Relaxed structures from a DFT study of interstitial C in MgO (Fm-3m)

They can include metastable forms and reference structures, such as a clean host or a free molecule. Learned potentials proposed many of the starting structures, and made any amorphous part.

A periodic cell (CMg80O80, charge +4), relaxed in r2SCAN:
161
Lattice="-4.204 8.408 8.408 -8.408 8.408 -4.204 -4.204 -8.408 8.408" pbc="T T T"
Mg -8.416 6.255 -2.112
O -6.302 6.276 -2.095
O -8.403 8.37 -2.094
O -4.208 2.105 0.006
Mg -2.156 2.099 -0.05
Mg -8.406 4.192 -0.007
O -6.305 4.195 0.006
Mg -4.22 4.198 -0.001
O -8.412 6.276 -0.005
Mg -6.297 6.254 0.012
Mg -8.403 8.273 -0.008
O -10.466 8.451 -0.024
O -10.459 10.526 2.046
Mg -2.166 -0.063 2.1
Mg -6.32 0.016 2.115
O -4.226 -0.015 2.099
O -10.512 2.104 2.078
Mg -8.405 2.106 2.088
O -6.325 2.1 2.117
Mg -4.253 2.09 2.091
O -2.135 2.104 2.11
Mg -10.498 4.214 2.055
O -8.412 4.199 2.099
Mg -6.312 4.196 2.097
O -4.229 4.2 2.106
O -10.506 6.319 2.081
Mg -8.407 6.289 2.097
O -6.315 6.298 2.107
Mg -10.5 8.423 2.081
O -8.393 8.453 2.052
Mg -6.307 8.348 2.157
Mg -8.403 10.516 2.229
Mg -10.561 12.613 2.157
Mg -10.514 2.107 4.079
Mg -10.506 6.368 4.141
Mg -6.31 -2.094 4.227
O -4.211 -2.1 4.188
Mg -2.113 -2.121 4.192
Mg -8.418 0.014 4.228
O -6.323 -0.004 4.214
Mg -4.226 -0.01 4.201
Mg -6.303 2.097 4.204
O -4.229 2.096 4.2
Mg -2.231 2.106 4.193
O -10.516 4.2 4.172
Mg -8.357 4.204 4.152
O -6.311 4.201 4.21
Mg -4.243 4.212 4.21
O -2.131 4.197 4.194
O -12.587 6.261 4.249
O -8.42 6.305 4.208
Mg -6.305 6.303 4.21
O -4.209 6.307 4.199
Mg -12.598 8.425 4.194
O -10.499 8.423 4.188
Mg -8.406 8.411 4.219
O -6.312 8.404 4.211
O -12.592 10.508 4.191
Mg -10.512 10.515 4.221
O -8.405 10.512 4.23
Mg -12.606 12.605 4.212
O -10.505 12.607 4.209
O -12.602 14.706 4.202
O -10.524 0.044 4.256
O -8.458 2.117 4.261
Mg -12.839 1.87 6.082
Mg -10.285 4.435 6.081
O -8.394 -4.204 6.327
Mg -6.307 -4.202 6.304
O -4.198 -4.2 6.283
Mg -8.396 -2.121 6.321
O -6.298 -2.101 6.324
Mg -4.199 -2.093 6.286
Mg -10.515 -0.134 6.317
O -8.451 0.042 6.333
Mg -6.284 -0.011 6.312
O -4.187 -0.003 6.3
Mg -8.281 2.105 6.32
O -6.281 2.096 6.313
Mg -4.207 2.098 6.309
O -8.378 4.198 6.317
Mg -6.267 4.212 6.303
O -4.199 4.201 6.303
O -10.517 6.343 6.312
O -6.3 6.308 6.314
Mg -4.205 6.303 6.302
Mg -12.602 6.44 6.311
Mg -8.354 6.363 6.309
O -12.606 8.437 6.303
O -8.404 8.414 6.317
Mg -6.301 8.409 6.307
Mg -10.499 8.458 6.298
Mg -12.604 10.521 6.309
O -10.505 10.518 6.307
Mg -8.415 10.516 6.313
O -12.612 12.603 6.302
Mg -10.512 12.6 6.315
O -10.744 2.334 6.545
O -12.373 3.964 6.541
C -11.559 3.15 7.358
O -12.375 2.336 8.172
O -10.746 3.967 8.172
Mg -4.191 -4.21 8.282
O -4.193 -6.302 8.38
O -8.39 -2.119 8.42
Mg -6.282 -2.119 8.419
Mg -8.343 -0.064 8.414
O -10.515 -0.039 8.403
O -6.284 -0.015 8.414
O -8.375 2.103 8.404
Mg -6.257 2.09 8.421
Mg -8.282 4.196 8.405
O -6.281 4.2 8.407
O -12.605 6.342 8.403
O -8.458 6.259 8.395
Mg -6.292 6.301 8.407
Mg -10.52 6.439 8.404
Mg -4.202 8.349 8.356
O -10.516 8.436 8.414
Mg -8.415 8.423 8.409
O -6.303 8.407 8.422
Mg -12.623 8.458 8.418
Mg -14.707 10.516 8.403
O -12.616 10.517 8.41
Mg -10.518 10.52 8.408
O -6.249 -4.222 8.46
Mg -10.283 1.869 8.635
Mg -12.836 4.433 8.635
Mg -6.433 -4.212 10.515
Mg -8.422 -2.107 10.514
O -6.255 -2.149 10.526
O -8.41 -0.002 10.499
Mg -6.299 0.015 10.512
O -10.52 2.106 10.541
O -6.302 2.105 10.506
O -12.605 4.2 10.544
O -8.464 4.186 10.461
Mg -6.29 4.198 10.514
O -14.702 6.305 10.508
O -10.535 6.261 10.467
Mg -8.431 6.289 10.501
O -6.323 6.29 10.5
Mg -14.716 8.411 10.497
O -12.623 8.422 10.528
Mg -8.354 2.099 10.563
Mg -10.522 4.198 10.64
Mg -12.616 6.367 10.575
Mg -6.359 -2.045 12.611
Mg -8.413 0.001 12.614
O -6.309 0.006 12.604
O -8.412 2.103 12.608
O -10.515 4.208 12.639
Mg -8.406 4.206 12.617
O -6.319 4.204 12.594
Mg -14.714 6.289 12.62
O -12.616 6.319 12.635
Mg -10.505 2.092 12.652
Mg -12.624 4.214 12.662
O -8.401 -0.004 14.71
O -10.505 2.103 14.721
Mg -8.412 2.092 14.677

A periodic cell (CMg80O80, atomic moments summing to 1.3 μB), relaxed in r2SCAN:
161
Lattice="-4.204 8.408 8.408 -8.408 8.408 -4.204 -4.204 -8.408 8.408" pbc="T T T"
O -4.201 4.202 -2.094
Mg -8.418 6.304 -2.094
O -6.314 6.304 -2.094
O -8.409 8.403 -2.101
Mg -0.003 -0.001 0.001
O -4.175 2.128 0.005
Mg -2.095 2.11 0.002
Mg -8.409 4.213 -0.001
O -6.302 4.21 0
Mg -4.194 4.206 0.002
Mg -10.511 6.304 0.004
O -8.409 6.305 0
Mg -6.306 6.305 -0.003
Mg -8.408 8.396 0.002
O -4.193 -0.002 2.11
Mg -2.1 -0.003 2.106
O -10.51 2.099 2.096
Mg -8.409 2.118 2.116
O -6.308 2.113 2.107
Mg -4.203 2.101 2.103
O -2.097 2.095 2.104
Mg -10.51 4.202 2.096
O -8.408 4.207 2.1
Mg -6.307 4.205 2.1
O -4.208 4.207 2.101
O -10.505 6.303 2.094
Mg -8.399 6.305 2.095
O -6.302 6.305 2.091
Mg -10.511 8.404 2.101
O -8.404 8.399 2.102
Mg -6.304 8.404 2.101
O -10.519 10.492 2.106
Mg -8.413 10.476 2.137
Mg -10.525 12.598 2.115
O -2.108 -4.2 4.204
Mg -6.298 -2.106 4.217
O -4.205 -2.105 4.209
O -10.514 0.001 4.212
Mg -8.414 0.013 4.218
O -6.317 -0.009 4.202
Mg -4.214 -0.005 4.203
O -2.106 -0.01 4.207
Mg -10.511 2.1 4.202
O -8.413 2.102 4.207
Mg -6.315 2.093 4.202
O -4.229 2.078 4.202
Mg -2.135 2.069 4.209
O -2.179 4.126 4.215
O -10.508 4.194 4.188
Mg -8.406 4.202 4.202
O -6.313 4.197 4.203
Mg -4.236 4.169 4.206
Mg -10.473 6.306 4.174
O -8.378 6.302 4.176
Mg -6.309 6.304 4.195
O -4.251 6.303 4.204
O -10.503 8.409 4.188
Mg -8.405 8.403 4.209
O -6.304 8.409 4.201
Mg -10.513 10.505 4.208
O -8.406 10.488 4.226
O -10.52 12.606 4.222
Mg -12.612 6.303 6.118
O -10.411 6.291 6.207
O -12.625 8.504 6.208
Mg -6.304 -4.207 6.307
O -4.203 -4.209 6.299
Mg -8.413 -2.104 6.314
O -6.308 -2.104 6.303
Mg -4.202 -2.104 6.296
Mg -10.513 -0.001 6.31
O -8.414 0.001 6.308
Mg -6.312 -0.001 6.302
O -4.21 -0.002 6.298
Mg -12.611 2.088 6.293
O -10.513 2.101 6.308
Mg -8.411 2.102 6.307
O -6.314 2.096 6.303
Mg -4.212 2.102 6.302
O -12.609 4.202 6.3
Mg -10.505 4.216 6.3
O -8.397 4.194 6.306
Mg -6.311 4.196 6.307
O -4.226 4.199 6.308
Mg -8.38 6.306 6.276
O -6.308 6.305 6.307
Mg -4.237 6.301 6.337
Mg -10.511 8.404 6.307
O -8.389 8.41 6.305
Mg -6.304 8.413 6.305
Mg -12.612 10.537 6.273
O -10.504 10.523 6.304
Mg -8.405 10.504 6.313
O -12.618 12.617 6.306
Mg -10.512 12.61 6.31
O -12.114 6.797 7.895
O -4.202 -6.311 8.404
O -6.295 -4.197 8.409
Mg -4.198 -4.222 8.387
O -8.409 -2.103 8.403
Mg -6.32 -2.1 8.388
O -4.201 -2.104 8.355
O -10.506 -0.006 8.408
Mg -8.405 -0.001 8.407
O -6.314 -0.001 8.393
Mg -4.202 0.032 8.378
O -12.615 2.053 8.413
Mg -10.496 2.087 8.409
O -8.407 2.096 8.409
Mg -6.308 2.1 8.405
O -4.21 2.126 8.382
Mg -12.645 4.024 8.443
O -10.505 4.201 8.407
Mg -8.393 4.185 8.409
O -6.31 4.201 8.411
Mg -4.212 4.204 8.406
Mg -10.333 6.305 8.41
O -8.363 6.304 8.412
Mg -6.305 6.306 8.416
O -4.23 6.306 8.431
Mg -8.38 8.439 8.409
O -6.3 8.413 8.411
O -10.417 8.5 8.422
Mg -12.612 8.582 8.406
Mg -10.478 10.537 8.406
O -12.614 10.557 8.407
C -12.859 6.064 8.664
Mg -6.304 -4.205 10.526
Mg -8.418 -2.102 10.492
O -6.305 -2.101 10.502
O -8.406 -0.003 10.51
Mg -6.293 0.005 10.503
O -10.508 2.093 10.509
Mg -8.41 2.102 10.509
O -6.317 2.115 10.509
Mg -10.529 4.201 10.512
O -8.414 4.206 10.51
Mg -6.311 4.205 10.511
O -10.507 6.306 10.514
Mg -8.394 6.306 10.53
O -6.308 6.304 10.52
Mg -14.717 8.391 10.509
O -12.614 8.414 10.512
Mg -10.508 8.412 10.498
O -12.626 4.124 10.589
O -14.796 6.294 10.589
Mg -12.648 6.273 10.696
Mg -6.487 -2.134 12.644
Mg -8.421 0.015 12.609
O -6.309 0.006 12.609
Mg -10.512 2.1 12.614
O -8.414 2.105 12.61
Mg -6.324 2.119 12.608
Mg -12.62 4.168 12.645
O -10.512 4.203 12.62
Mg -8.415 4.202 12.61
Mg -14.753 6.3 12.644
O -12.622 6.301 12.662
O -8.415 0 14.712
O -10.504 2.105 14.716
Mg -8.407 2.097 14.711

A periodic cell (CMg80O80, charge -2), relaxed in r2SCAN:
161
Lattice="-4.204 8.408 8.408 -8.408 8.408 -4.204 -4.204 -8.408 8.408" pbc="T T T"
Mg -8.43 6.285 -2.108
O -6.322 6.276 -2.085
O -8.488 8.325 -2.103
O -4.19 2.095 -0.016
Mg -2.104 2.096 -0.017
Mg -8.405 4.211 -0.002
O -6.299 4.194 -0.003
Mg -4.195 4.195 0.008
O -8.419 6.3 -0.001
Mg -6.299 6.282 0.021
Mg -8.414 8.424 0.001
O -6.243 2.103 2.049
Mg -6.331 0.014 2.139
O -4.201 -0.002 2.105
Mg -2.111 -0.016 2.099
O -10.521 2.116 2.076
Mg -8.385 2.112 2.078
Mg -4.194 2.097 2.096
O -2.114 2.094 2.097
Mg -10.501 4.222 2.081
O -8.399 4.244 2.052
Mg -6.301 4.193 2.11
O -4.193 4.193 2.106
O -10.514 6.327 2.085
Mg -8.406 6.309 2.093
O -6.304 6.289 2.119
Mg -10.515 8.41 2.102
O -8.422 8.407 2.113
Mg -6.309 8.393 2.107
O -10.533 10.508 2.126
Mg -8.424 10.515 2.111
Mg -10.512 12.607 2.098
O -10.651 -0.207 4.003
O -8.197 2.242 4
O -10.506 4.278 4.124
Mg -6.335 -2.071 4.225
O -4.204 -2.1 4.207
Mg -2.105 -2.095 4.2
O -6.283 0.01 4.221
Mg -4.21 -0.003 4.21
O -2.118 0 4.21
Mg -6.274 2.111 4.193
O -4.194 2.101 4.21
Mg -2.112 2.103 4.214
Mg -10.611 2.204 4.154
Mg -12.612 4.205 4.222
Mg -8.387 4.202 4.188
O -6.252 4.241 4.203
Mg -4.197 4.21 4.205
O -2.118 4.198 4.206
O -12.607 6.312 4.21
Mg -10.507 6.309 4.194
O -8.403 6.319 4.198
Mg -6.3 6.303 4.205
O -4.2 6.308 4.199
Mg -12.607 8.401 4.219
O -10.511 8.409 4.212
Mg -8.411 8.404 4.2
O -6.318 8.408 4.193
O -12.606 10.508 4.224
Mg -10.517 10.509 4.211
O -8.42 10.507 4.205
O -10.518 12.598 4.214
Mg -8.553 0.148 4.356
O -9.711 1.31 5.514
Mg -6.293 -4.211 6.306
O -4.199 -4.209 6.291
O -6.251 -2.159 6.314
Mg -8.388 -2.133 6.322
Mg -4.198 -2.115 6.309
Mg -6.278 -0.021 6.325
O -4.196 0 6.319
Mg -12.645 2.104 6.31
O -6.281 2.115 6.332
Mg -4.209 2.102 6.318
Mg -10.515 4.236 6.315
Mg -6.286 4.222 6.306
O -4.202 4.198 6.312
O -12.685 4.277 6.325
O -8.329 4.279 6.311
Mg -12.621 6.312 6.318
O -10.506 6.32 6.309
Mg -8.398 6.311 6.307
O -6.295 6.322 6.304
Mg -4.197 6.31 6.307
O -12.6 8.41 6.324
Mg -10.508 8.402 6.314
O -8.411 8.408 6.302
Mg -6.307 8.406 6.298
Mg -12.608 10.507 6.322
O -10.506 10.506 6.31
Mg -8.406 10.508 6.3
O -12.616 12.601 6.315
Mg -10.512 12.611 6.312
O -8.409 12.597 6.308
Mg -10.611 -0.052 6.407
C -10.597 2.186 6.395
Mg -8.356 2.205 6.418
O -8.204 -0.208 6.453
O -4.279 -6.309 8.324
O -6.308 -4.21 8.407
Mg -6.305 -2.105 8.411
Mg -8.391 -0.022 8.415
Mg -10.517 2.105 8.443
Mg -6.289 2.093 8.438
Mg -12.613 4.206 8.415
Mg -8.431 4.207 8.419
O -6.305 4.2 8.425
Mg -4.214 4.198 8.413
Mg -14.712 6.296 8.408
O -12.619 6.323 8.421
Mg -10.521 6.318 8.433
O -8.411 6.317 8.419
Mg -6.315 6.297 8.409
O -4.247 6.253 8.404
Mg -12.609 8.407 8.423
O -10.504 8.409 8.41
Mg -8.41 8.404 8.414
O -6.322 8.399 8.398
Mg -4.205 8.387 8.39
Mg -14.714 10.514 8.414
O -12.603 10.513 8.405
Mg -10.495 10.506 8.408
O -8.4 -2.157 8.454
O -10.513 -0.083 8.486
O -6.254 -0.007 8.46
O -12.691 2.114 8.486
O -8.331 2.1 8.492
O -10.527 4.282 8.491
Mg -6.31 -4.197 10.514
Mg -8.407 -2.11 10.516
O -6.316 -2.09 10.521
O -8.405 -0.006 10.527
Mg -6.303 -0.002 10.522
O -10.516 2.099 10.525
Mg -8.403 2.101 10.521
O -6.288 2.103 10.541
O -12.624 4.207 10.532
Mg -10.525 4.224 10.527
O -8.415 4.21 10.528
Mg -6.319 4.201 10.514
O -14.72 6.252 10.461
Mg -12.627 6.334 10.544
O -10.516 6.331 10.539
Mg -8.422 6.309 10.521
O -6.332 6.286 10.514
Mg -14.723 8.389 10.485
O -12.617 8.418 10.496
Mg -8.414 -0.006 12.605
O -6.307 0.003 12.608
Mg -10.519 2.102 12.603
O -8.415 2.104 12.602
Mg -12.615 4.21 12.615
O -10.515 4.201 12.612
Mg -8.417 4.213 12.613
O -6.31 4.208 12.607
Mg -14.725 6.276 12.598
O -12.621 6.284 12.627
O -8.448 -0.004 14.66
O -10.531 2.1 14.686
Mg -8.424 2.094 14.689

A periodic cell (CMg80O80, charge -1, atomic moments summing to 0.6 μB), relaxed in r2SCAN:
161
Lattice="-4.204 8.408 8.408 -8.408 8.408 -4.204 -4.204 -8.408 8.408" pbc="T T T"
Mg -8.417 6.302 -2.099
O -6.318 6.302 -2.101
O -8.411 8.402 -2.101
O -4.173 2.129 0.003
Mg -2.101 2.101 -0.004
Mg -8.41 4.203 -0.001
O -6.307 4.207 -0.003
Mg -4.2 4.2 -0.005
Mg -10.508 6.301 0.007
O -8.407 6.303 -0.001
Mg -6.308 6.303 -0.008
O -10.508 8.396 0.007
Mg -8.409 8.402 0.002
Mg -6.294 0.011 2.112
O -4.176 0 2.126
Mg -2.101 -0.003 2.107
O -10.517 2.098 2.096
Mg -8.406 2.123 2.124
O -6.302 2.127 2.122
Mg -4.206 2.096 2.103
O -2.103 2.086 2.098
Mg -10.509 4.194 2.094
O -8.405 4.206 2.097
Mg -6.304 4.203 2.1
O -4.213 4.199 2.094
O -10.503 6.297 2.094
Mg -8.396 6.303 2.096
O -6.298 6.303 2.085
Mg -10.511 8.401 2.108
O -8.404 8.4 2.098
Mg -6.306 8.405 2.1
O -10.52 10.485 2.11
Mg -8.418 10.486 2.125
Mg -10.521 12.597 2.111
O -2.106 -4.204 4.205
Mg -6.296 -2.108 4.217
O -4.192 -2.109 4.224
O -10.52 -0.002 4.213
Mg -8.414 0.015 4.217
O -6.311 -0.005 4.217
Mg -4.21 -0.007 4.209
Mg -10.511 2.097 4.198
O -8.411 2.112 4.218
Mg -6.314 2.096 4.207
O -4.23 2.073 4.208
Mg -2.132 2.069 4.211
O -2.206 4.097 4.215
O -10.507 4.178 4.17
Mg -8.407 4.205 4.206
O -6.308 4.2 4.202
Mg -4.233 4.173 4.205
Mg -10.479 6.297 4.176
O -8.362 6.299 4.161
Mg -6.301 6.303 4.191
O -4.226 6.298 4.194
O -10.51 8.399 4.186
Mg -8.419 8.395 4.22
O -6.301 8.404 4.199
Mg -10.521 10.489 4.219
O -8.411 10.483 4.223
O -10.523 12.602 4.221
Mg -12.707 6.202 6.14
O -12.675 8.569 6.145
O -12.617 4.153 6.247
O -10.349 6.24 6.152
Mg -6.313 -4.218 6.301
O -4.208 -4.218 6.293
Mg -8.42 -2.107 6.301
O -6.315 -2.11 6.296
Mg -4.204 -2.111 6.3
Mg -10.516 -0.001 6.305
O -8.42 -0.001 6.302
Mg -6.315 0 6.301
O -4.21 -0.008 6.299
Mg -12.614 2.09 6.29
O -10.514 2.096 6.304
Mg -8.412 2.105 6.307
O -6.314 2.096 6.303
Mg -4.211 2.103 6.303
Mg -10.501 4.22 6.295
O -8.382 4.183 6.306
Mg -6.31 4.194 6.307
O -4.228 4.2 6.307
Mg -8.38 6.301 6.282
O -6.303 6.302 6.305
Mg -4.223 6.297 6.319
O -8.393 8.401 6.31
Mg -6.309 8.406 6.302
Mg -12.618 10.535 6.278
O -10.512 10.517 6.31
Mg -8.424 10.485 6.312
O -12.621 12.616 6.308
Mg -10.515 12.602 6.306
O -8.412 12.606 6.306
Mg -10.594 8.324 6.361
O -12.019 6.91 7.688
O -4.207 -6.327 8.391
O -6.306 -4.209 8.394
Mg -4.201 -4.239 8.373
O -8.423 -2.106 8.386
Mg -6.333 -2.103 8.373
O -4.215 -2.121 8.355
O -10.513 -0.003 8.404
Mg -8.411 0.001 8.403
O -6.332 -0.001 8.373
Mg -4.21 0.024 8.377
O -12.62 2.073 8.407
Mg -10.509 2.102 8.406
O -8.412 2.095 8.406
Mg -6.309 2.099 8.405
O -4.214 2.14 8.366
Mg -12.676 4.106 8.419
O -10.493 4.188 8.407
Mg -8.402 4.192 8.408
O -6.313 4.204 8.411
Mg -4.212 4.203 8.401
O -8.379 6.3 8.423
Mg -6.31 6.302 8.414
O -4.229 6.303 8.426
Mg -8.387 8.429 8.413
O -6.301 8.404 8.41
Mg -4.208 8.401 8.403
O -12.617 10.54 8.417
Mg -10.486 10.526 8.411
Mg -10.403 6.294 8.474
Mg -12.626 8.518 8.482
O -10.385 8.528 8.484
C -12.756 6.155 8.608
Mg -6.321 -4.224 10.52
Mg -8.414 -2.105 10.488
O -6.35 -2.111 10.451
O -8.411 -0.003 10.503
Mg -6.285 0.007 10.496
O -10.512 2.091 10.51
Mg -8.414 2.101 10.507
O -6.332 2.128 10.506
Mg -10.536 4.205 10.51
O -8.412 4.201 10.515
Mg -6.315 4.202 10.51
Mg -8.39 6.305 10.537
O -6.305 6.302 10.522
Mg -14.712 8.383 10.507
O -12.631 4.124 10.581
O -14.792 6.286 10.58
Mg -12.619 6.299 10.631
O -10.447 6.309 10.571
O -12.609 8.474 10.569
Mg -6.397 -2.169 12.622
Mg -8.407 0 12.604
O -6.32 0.015 12.607
Mg -10.517 2.094 12.612
O -8.418 2.101 12.609
Mg -6.319 2.107 12.605
Mg -12.624 4.171 12.63
O -10.515 4.194 12.622
Mg -8.417 4.197 12.609
Mg -14.742 6.297 12.628
O -12.621 6.301 12.644
O -8.417 -0.007 14.71
O -10.509 2.094 14.711
Mg -8.409 2.087 14.704

A periodic cell (CMg80O80, charge +1, atomic moments summing to 0.7 μB), relaxed in r2SCAN:
161
Lattice="-4.204 8.408 8.408 -8.408 8.408 -4.204 -4.204 -8.408 8.408" pbc="T T T"
Mg -8.409 8.403 -4.198
O -6.306 6.23 -2.104
Mg -8.433 6.27 -2.103
O -8.406 8.406 -2.102
O -4.217 2.103 -0.005
Mg -2.145 2.105 -0.027
Mg -8.409 4.197 -0.003
O -6.311 4.193 0.007
Mg -4.212 4.201 0.002
O -8.405 6.3 -0.004
Mg -6.304 6.271 0.025
Mg -8.408 8.401 -0.005
Mg -6.307 -0.001 2.108
O -4.214 -0.009 2.101
Mg -2.136 -0.031 2.1
O -10.505 2.1 2.067
Mg -8.385 2.099 2.086
O -6.307 2.102 2.104
Mg -4.228 2.103 2.1
O -2.191 2.102 2.1
Mg -10.508 4.22 2.08
O -8.412 4.2 2.107
Mg -6.31 4.204 2.109
O -4.22 4.212 2.107
O -10.504 6.308 2.098
Mg -8.408 6.305 2.102
O -6.313 6.301 2.111
Mg -10.506 8.411 2.095
O -8.404 8.412 2.098
Mg -6.306 8.385 2.123
O -10.507 10.51 2.097
Mg -8.424 10.512 2.121
Mg -10.508 12.613 2.096
Mg -10.495 2.089 4.024
Mg -6.298 -2.11 4.206
O -4.198 -2.108 4.201
Mg -2.102 -2.104 4.201
O -10.506 -0.002 4.214
Mg -8.391 -0.019 4.218
O -6.294 -0.004 4.202
Mg -4.203 -0.007 4.202
O -2.1 0.004 4.196
O -12.61 2.103 4.208
O -8.406 2.099 4.216
Mg -6.277 2.097 4.185
O -4.207 2.102 4.205
Mg -2.14 2.106 4.225
O -10.512 4.204 4.209
Mg -8.405 4.208 4.21
O -6.308 4.201 4.214
Mg -4.208 4.21 4.208
O -2.113 4.204 4.205
O -12.605 6.318 4.203
O -8.414 6.311 4.21
Mg -6.306 6.306 4.209
O -4.209 6.31 4.209
Mg -10.511 6.351 4.178
Mg -12.606 8.414 4.202
O -10.505 8.423 4.196
Mg -8.405 8.417 4.207
O -6.306 8.406 4.211
O -12.601 10.51 4.207
Mg -10.508 10.512 4.204
O -8.406 10.511 4.206
Mg -12.605 12.607 4.203
O -10.505 12.601 4.196
O -12.607 14.711 4.208
Mg -6.296 -4.209 6.307
O -4.191 -4.214 6.312
Mg -8.365 -2.144 6.306
O -6.275 -2.132 6.308
Mg -4.195 -2.111 6.305
Mg -10.512 -0.247 6.307
O -8.319 -0.091 6.304
Mg -6.265 -0.044 6.307
O -4.189 -0.007 6.302
Mg -12.892 2.115 6.299
Mg -8.161 2.105 6.309
O -6.233 2.102 6.308
Mg -4.187 2.101 6.31
C -10.893 2.481 6.295
O -8.409 4.204 6.306
Mg -6.273 4.231 6.309
O -4.195 4.211 6.308
O -12.712 4.304 6.307
Mg -10.524 4.484 6.3
Mg -8.38 6.343 6.307
O -6.3 6.314 6.311
Mg -4.199 6.31 6.307
Mg -12.662 6.355 6.307
O -10.511 6.398 6.307
O -12.619 8.423 6.307
Mg -10.511 8.439 6.307
O -8.401 8.422 6.309
Mg -6.3 8.412 6.308
Mg -12.61 10.51 6.31
O -10.51 10.512 6.305
Mg -8.411 10.512 6.302
O -12.618 12.601 6.303
Mg -10.509 12.589 6.305
O -8.401 12.6 6.306
O -10.03 1.625 6.368
O -6.318 -4.21 8.407
Mg -4.217 -4.19 8.424
O -8.412 -2.115 8.41
Mg -6.306 -2.103 8.408
O -10.507 -0.014 8.411
Mg -8.39 -0.019 8.396
O -6.293 0.001 8.41
O -12.604 2.103 8.393
O -8.395 2.099 8.411
Mg -6.272 2.098 8.434
Mg -12.624 4.218 8.39
O -10.511 4.196 8.394
Mg -8.403 4.205 8.402
O -6.302 4.201 8.404
O -12.611 6.32 8.412
Mg -10.514 6.348 8.433
O -8.415 6.308 8.402
Mg -6.306 6.305 8.408
Mg -12.615 8.415 8.409
O -10.513 8.421 8.417
Mg -8.415 8.414 8.409
O -6.308 8.413 8.413
O -12.611 10.51 8.408
Mg -10.512 10.511 8.407
Mg -10.491 2.082 8.588
Mg -6.354 -4.154 10.509
Mg -8.419 -2.093 10.513
O -6.34 -2.07 10.51
O -8.418 0.007 10.508
Mg -6.315 0.006 10.511
O -10.51 2.1 10.546
Mg -8.387 2.1 10.53
O -6.304 2.103 10.515
O -12.607 4.198 10.501
Mg -10.513 4.219 10.53
O -8.414 4.199 10.504
Mg -6.309 4.199 10.508
O -14.711 6.303 10.506
Mg -12.611 6.304 10.509
O -10.511 6.304 10.511
Mg -8.412 6.3 10.51
O -6.312 6.297 10.506
Mg -14.709 8.386 10.492
O -12.613 8.41 10.517
Mg -6.313 -2.096 12.611
Mg -8.408 -0.001 12.613
O -6.309 0.001 12.611
Mg -10.51 2.1 12.62
O -8.406 2.101 12.613
Mg -6.302 2.101 12.605
Mg -12.608 4.198 12.612
O -10.505 4.2 12.615
Mg -8.406 4.203 12.611
O -6.306 4.205 12.607
Mg -14.708 6.271 12.588
O -12.609 6.29 12.606
O -8.401 0.005 14.721
O -10.507 2.101 14.713
Mg -8.421 2.103 14.694

A periodic cell (CMg39O39, charge -1, atomic moments summing to 0.6 μB), relaxed in r2SCAN:
79
Lattice="-6.306 4.204 6.306 -6.306 -6.306 4.204 6.306 4.204 6.306" pbc="T T T"
O -2.067 -2.091 2.044
Mg -2.106 0.028 2.063
O -0.023 0.005 2.072
O -4.257 2.096 4.143
O -0.034 2.106 4.138
Mg -4.245 -4.092 4.155
Mg -2.065 -2.091 4.214
Mg -4.246 -0.099 4.153
O -2.106 0.016 4.155
Mg -0.028 -0.006 4.162
Mg -2.172 2.096 4.153
Mg 2.09 2.104 4.152
O -3.984 -2.093 4.412
Mg -0.051 2.139 6.133
O -0.023 -0.035 6.22
Mg -4.256 2.103 6.232
O -2.221 2.111 6.189
O 2.145 2.11 6.2
Mg -6.334 -4.209 6.288
O -4.243 -4.198 6.295
O -6.361 -2.09 6.326
Mg -4.187 -2.092 6.327
O -2.062 -2.106 6.332
Mg -6.332 0.027 6.279
O -4.248 0.017 6.29
Mg -2.128 0.014 6.279
O -6.332 2.125 6.259
C -0.279 2.115 8.132
Mg 2.286 2.122 8.217
Mg -0.021 4.21 8.339
O 2.129 4.239 8.331
O -8.449 -2.101 8.365
Mg -6.347 -2.081 8.359
O -4.244 -2.111 8.374
Mg -2.124 -2.102 8.38
O -2.222 -0.07 8.382
Mg -8.419 -0.009 8.379
O -6.337 0.024 8.353
Mg -4.258 -0.009 8.37
Mg -0.059 0.014 8.385
Mg -6.328 2.114 8.364
O -4.273 2.116 8.371
Mg -2.276 2.084 8.357
Mg -4.243 4.238 8.354
O -2.188 4.258 8.366
O 0.707 2.095 9.101
O -6.336 -2.017 10.383
O -10.554 -2.077 10.468
Mg -8.445 -2.097 10.477
Mg -4.242 -2.087 10.455
O -2.124 -2.103 10.473
Mg -0.022 -2.08 10.48
O -8.415 0.005 10.466
Mg -6.337 0.011 10.461
O -4.244 0.016 10.471
Mg -2.156 -0.001 10.466
O -0.072 -0.019 10.532
O -6.316 2.098 10.471
Mg -4.25 2.111 10.492
O -2.205 2.111 10.547
O -4.239 4.21 10.469
Mg -2.14 4.213 10.454
O -0.06 4.231 10.515
O -2.115 6.316 10.462
Mg -0.021 6.302 10.459
Mg -0.182 2.097 10.679
Mg -2.086 6.313 12.526
Mg -8.437 0.012 12.565
O -6.326 -0.005 12.568
Mg -4.234 -0.004 12.574
O -2.135 0.014 12.581
Mg -6.326 2.105 12.596
O -4.252 2.102 12.59
Mg -2.185 2.112 12.616
Mg -4.245 4.213 12.569
O -2.128 4.214 12.576
O -4.182 4.19 14.646
O -6.324 2.119 14.697
Mg -4.238 2.12 14.693
